Crystal record: Ga4Sb3Bi (P-4m2)

This crystal was derived from Ga4As3Bi (P-4m2; itself made from GaAs by substitution) by replacing As by Sb.

PBE: plane-wave DFT (Quantum ESPRESSO), gave the structure
HSE06: hybrid DFT (VASP), at the PBE geometry
SevenNet-l3i5: machine-learned potential, relaxed for itself

Computing times, on virtual CPUs of a shared server
Method | k-points | One run
PBE (Quantum ESPRESSO) | 6×6×2 | 90 s on 8 CPUs
LAK (VASP) | 6×6×2 | not given
HSE06 (VASP) | 3×3×1 | not given
SevenNet-l3i5 | n/a | under 1 s on 1 CPU
One run is the wall time to compute the 8-atom cell from scratch, at fixed geometry with those k-points, plus any analysis of its bands, orbitals and charges, which differs between methods.

Spin-orbit coupling is left out of the properties listed below, though the crystal holds Bi. A review of the runs doubts the band gap from HSE06 (VASP), as the k-mesh, or the interpolation on it, may be too coarse.

Tetragonal, P-4m2 (No. 115), with a = 4.441 Å, c = 12.501 Å
Ga 2g (0, 1/2, 0.1310), 2g (1/2, 0, 0.3772)
Sb 2f (1/2, 1/2, 0.2540), 1d (0, 0, 1/2)
Bi 1a (0, 0, 0)

Property | PBE | HSE06 | SevenNet-l3i5
Band gap (eV) | 0.00 | 0.16 | n/a
Formation energy (eV/atom) | −0.113 | n/a | −0.085
Volume per atom (Å³) | 30.81 | n/a | 30.55
Bulk modulus (GPa) | 40 | n/a | 24
Shear modulus (GPa) | 23 | n/a | 16
Highest TO phonon at Γ (cm⁻¹) | 208 | n/a | 175

It has no band gap in PBE.

At 0 K, PBE finds no imaginary vibration at the zone centre.